Monoclinic Pb4SOSeTe from first principles

This crystal was derived from Pb4S2SeTe (P2/m; itself made from PbTe by substitution) by replacing 50% of the S by O in an ordered pattern.

Method
Our DFT code relaxed the cell in PBE, with our DFT code's soft PAW datasets, plane waves to 420 eV, Gaussian smearing of 0.02 eV. That geometry also served for mBJ (VASP). A copy was also relaxed with the machine-learned potential MACE-MPA-0.

Computing times, on virtual CPUs of a shared Intel Xeon (Granite Rapids) server
Method | k-points | One run
PBE (our DFT code) | 4×6×4 | 90 s on 1 CPU
mBJ (VASP) | 4×6×4 | not given
B3LYP (PySCF) | 2×3×2 | not given
MACE-MPA-0 | n/a | under 1 s on 1 CPU
One run is the wall time to compute the 8-atom cell from scratch, at fixed geometry with those k-points, plus any analysis of its bands, orbitals and charges, which differs between methods.

A machine-learned potential finds that this structure, once disturbed, distorts and gains at least 57 meV per atom. Spin-orbit coupling is left out of the properties listed below, though the crystal holds Pb and Te. The formation energy's elemental references include the S8 molecule.

Structure
The crystal is monoclinic (P2/m). Its primitive cell in JSON:
{"lattice_angstrom": [[7.3444, 0.0, -0.0551], [0.0, 4.3413, 0.0], [-2.5001, 0.0, 7.0834]], "species": ["O", "S", "Se", "Te", "Pb", "Pb", "Pb", "Pb"], "fractional": [[0.5, 0.0, 0.5], [0.0, 0.5, 0.5], [0.0, 0.0, 0.0], [0.5, 0.5, 0.0], [0.7113, 0.0, 0.3185], [0.2887, 0.0, 0.6815], [0.2342, 0.5, 0.2524], [0.7658, 0.5, 0.7476]]}

Stability
At 0 K, PBE finds it unstable, with imaginary vibration at the zone centre (down to 105i cm⁻¹).

Properties
Property | PBE | mBJ | MACE-MPA-0
Band gap (eV) | 0.00 | 0.33 | n/a
Formation energy (eV/atom) | −0.502 | n/a | −0.545
Volume per atom (Å³) | 28.16 | n/a | 28.31
Bulk modulus (GPa) | 37 | n/a | 36

It has no band gap in PBE.